Relaxed structures: Pt2CuGa

One point defect at a time was put into Pt2CuGa: Ga vacancy; Cu-on-Pt antisite. The perfect cell has 32 atoms. Its lattice was held, and the atoms relaxed.

A neutral Ga vacancy in Pt2CuGa (P4/mmm), 32-atom cell, relaxed in r2SCAN:
{"group": "I4/mmm", "cell": {"a": 7.933, "c": 14.198}, "sites": [["Cu", "8f", 0.25, 0.25, 0.25], ["Cu", "8h", 0.2415, 0.2415, 0.5], ["Ga", "2a", 0, 0, 0], ["Ga", "4c", 0, 0.5, 0], ["Ga", "4d", 0, 0.5, 0.25], ["Ga", "4e", 0, 0, 0.2526], ["Pt", "16n", 0, 0.2488, 0.1229], ["Pt", "16n", 0, 0.2506, 0.3732]]}

A neutral Ga vacancy in Pt2CuGa (P4/mmm), 32-atom cell, relaxed in PBEsol:
{"group": "I4/mmm", "cell": {"a": 7.883, "c": 14.2}, "sites": [["Cu", "8f", 0.25, 0.25, 0.25], ["Cu", "8h", 0.2425, 0.2425, 0.5], ["Ga", "2a", 0, 0, 0], ["Ga", "4c", 0, 0.5, 0], ["Ga", "4d", 0, 0.5, 0.25], ["Ga", "4e", 0, 0, 0.2523], ["Pt", "16n", 0, 0.2491, 0.1233], ["Pt", "16n", 0, 0.2499, 0.374]]}

A neutral Cu-on-Pt antisite in Pt2CuGa (P4/mmm), 32-atom cell, relaxed in r2SCAN:
{"group": "Immm", "cell": {"a": 7.933, "b": 7.933, "c": 14.198}, "sites": [["Cu", "2a", 0, 0, 0], ["Cu", "8m", 0.2454, 0, 0.1241], ["Cu", "8m", 0.2489, 0, 0.3756], ["Ga", "8l", 0, 0.2502, 0.3759], ["Ga", "8l", 0, 0.2523, 0.1263], ["Pt", "2b", 0, 0.5, 0.5], ["Pt", "2c", 0, 0, 0.5], ["Pt", "2d", 0, 0.5, 0], ["Pt", "4i", 0, 0, 0.2494], ["Pt", "4j", 0, 0.5, 0.2506], ["Pt", "8k", 0.25, 0.25, 0.25], ["Pt", "8n", 0.2425, 0.2453, 0]]}

A neutral Cu-on-Pt antisite in Pt2CuGa (P4/mmm), 32-atom cell, relaxed in PBEsol:
{"group": "Immm", "cell": {"a": 7.883, "b": 7.883, "c": 14.2}, "sites": [["Cu", "2a", 0, 0, 0], ["Cu", "8m", 0.2454, 0, 0.1242], ["Cu", "8m", 0.2493, 0, 0.3756], ["Ga", "8l", 0, 0.2503, 0.3759], ["Ga", "8l", 0, 0.2516, 0.1261], ["Pt", "2b", 0, 0.5, 0.5], ["Pt", "2c", 0, 0, 0.5], ["Pt", "2d", 0, 0.5, 0], ["Pt", "4i", 0, 0, 0.2499], ["Pt", "4j", 0, 0.5, 0.2506], ["Pt", "8k", 0.25, 0.25, 0.25], ["Pt", "8n", 0.2431, 0.2455, 0]]}
